Crystal record: La3NdTe4Cl4 (I4mm)

La3NdTe4Cl4 was modelled from NdTeCl (P4/nmm) by replacing 75% of the Nd by La in an ordered pattern.

Method
VASP relaxed the cell in PBEsol, with PBE PAW potentials (Cl, Te, La, Nd), a 500 eV cutoff, Gaussian smearing of 0.1 eV. That geometry also served for the hybrid HSE06 (VASP). A copy was also relaxed with the machine-learned potential PET-OMat-S.

Computing times, on virtual CPUs of a shared Intel Xeon server
Method | k-points | One run
PBEsol (VASP) | 5×5×5 | 4.9 min on 16 CPUs
HSE06 (VASP) | 3×3×3 | 13 min on 16 CPUs
PET-OMat-S | n/a | under 1 s on 1 CPU
One run is the wall time to compute the 12-atom cell from scratch, at fixed geometry with those k-points, plus any analysis of its bands, orbitals and charges, which differs between methods.

Spin-orbit coupling is left out of the properties listed below, though the crystal holds Te. PBEsol: Without U the 4f levels lie too near the Fermi level. HSE06: An open 4f shell can settle in one of several states. The spins were started parallel, and another order may lie lower.

Structure
The crystal is tetragonal (I4mm). Its primitive cell in POSCAR format:
La3NdTe4Cl4
1.0
-4.4611 4.4611 0
-4.4611 -4.4611 0
4.4611 0 8.1904
Cl Te La Nd
4 4 3 1
Direct
0.001 0.001 0.9999
0.4989 0.4989 0.9999
0.001 0.4989 0.9999
0.4989 0.001 0.9999
0.0678 0.0678 0.6357
0.568 0.568 0.636
0.4312 0.9312 0.3623
0.9312 0.4312 0.3623
0.8682 0.8682 0.2365
0.631 0.131 0.762
0.131 0.631 0.762
0.3719 0.3719 0.2437

Properties
Band gap (eV): PBEsol gives 0.13, HSE06 gives 1.06
Formation energy (eV/atom): PBEsol gives −1.983, PET-OMat-S gives −2.032
Spin moment per atom (μB): PBEsol gives 0.25, HSE06 gives 0.25
Volume per atom (Å³): PBEsol gives 27.17, PET-OMat-S gives 28.48

The PBEsol gap is so narrow that the bands may be crossed or inverted.

Stability
At 0 K, PET-OMat-S finds no imaginary vibration in a supercell of 48 atoms.